Sn2Ge3Si7 (Cm)

The starting structure is that of Si (Fd-3m), with 1/4 of the Si replaced by Ge and 1/6 of the Si replaced by Sn in one ordered arrangement.

PBE: plane-wave DFT (VASP), gave the structure
SevenNet-l3i5: machine-learned potential, relaxed for itself
r2SCAN: meta-GGA DFT (VASP), at the PBE geometry
LDA: plane-wave DFT (GPAW), at the PBE geometry

Computing times, on virtual CPUs of a shared server
Method | k-points | One run
PBE (VASP) | 9×9×3 | not given
LDA (GPAW) | 9×9×3 | 5.5 min on 4 CPUs
r2SCAN (VASP) | 9×9×3 | not given
SevenNet-l3i5 | n/a | under 1 s on 1 CPU
One run is the wall time to compute the 12-atom cell from scratch, at fixed geometry with those k-points, plus any analysis of its bands, orbitals and charges, which differs between methods.

{"space_group": "Cm (No. 8)", "abc_angstrom": [13.431, 4.049, 11.49], "angles": [90, 115.23, 90], "sites": [["Si", "2a", 0.5014, 0, 0.6041], ["Si", "2a", 0.8402, 0, 0.3082], ["Si", "2a", 0.3343, 0, 0.4177], ["Si", "2a", 0.4912, 0, 0.1317], ["Si", "2a", 0.1704, 0, 0.9574], ["Si", "2a", 0.1732, 0, 0.4601], ["Si", "2a", 0.6658, 0, 0.5737], ["Ge", "2a", 0, 0, 0.2582], ["Ge", "2a", 0.8234, 0, 0.7874], ["Ge", "2a", 0.3325, 0, 0.92], ["Sn", "2a", 0.0004, 0, 0.7403], ["Sn", "2a", 0.6672, 0, 0.0912]]}

Band gap (eV): PBE gives 0.15, r2SCAN gives 0.42, LDA gives 0.05
Formation energy (eV/atom): PBE gives 0.088, SevenNet-l3i5 gives 0.095
Volume per atom (Å³): PBE gives 23.55, SevenNet-l3i5 gives 23.42
Bulk modulus (GPa): SevenNet-l3i5 gives 64

The PBE gap is so narrow that the bands may be crossed or inverted.

At 0 K, SevenNet-l3i5 finds no imaginary vibration in a supercell of 48 atoms. In PBE it is unstable against its elements.